Computed properties of CoRhBr6 (R-3)

CoRhBr6 was derived from CoRhF6 (R-3) by replacing F by Br.

The geometry is from r2SCAN (VASP, 520 eV cutoff) under symmetry constraints. Single-point runs followed with LDA+U (GPAW; U = 3.3 eV on Co 3d) and optPBE-vdW (VASP). Values from PBEsol (Quantum ESPRESSO) follow a separate relaxation.

Computing times, on virtual CPUs of a shared Intel Xeon server
Method | k-points | One run
r2SCAN (VASP) | 8×8×8 | not given
r2SCAN (GPAW) | 8×8×8 | 15 min on 8 CPUs
PBEsol (Quantum ESPRESSO) | 8×8×8 | not given
optPBE-vdW (VASP) | 8×8×8 | not given
LDA+U (GPAW) | 8×8×8 | 9.5 min on 6 CPUs
HSE06 (VASP) | 4×4×4 | not given
One run is the wall time to compute the 8-atom cell from scratch, at fixed geometry with those k-points, plus any analysis of its bands, orbitals and charges, which differs between methods.

r2SCAN tends to overstate a metal's moments. The formation energy's elemental references include the Br2 molecule. optPBE-vdW is a nonlocal van der Waals functional whose exchange was fitted to molecular dimers. The density of states is a broadened average over interpolated bands, and can be 20% or more from the value at the Fermi level itself. The spins were started parallel, and another order may lie lower.

The crystal is trigonal, R-3 (No. 148, hexagonal axes), with a = 6.338 Å, c = 16.872 Å. Its sites are Br 18f (0.0081, 0.3406, 0.0834); Co 3a (0, 0, 0); Rh 3b (0, 0, 1/2).

Method | Formation energy (eV/atom) | Spin moment per atom (μB) | Volume per atom (Å³) | Density of states at E_F (states/eV per atom)
r2SCAN | −0.558 | 0.50 | 24.45 | 0.65
PBEsol | −0.434 | 0.46 | 22.86 | 1.04
LDA+U | n/a | 0.39 | n/a | 0.80
optPBE-vdW | n/a | 0.47 | n/a | 1.02

It has no band gap in r2SCAN, and the states at the Fermi level are mainly Br p and Rh d. PBEsol+DMFT in the program w2dynamics has no result, as it moved more charge than its fixed density allows.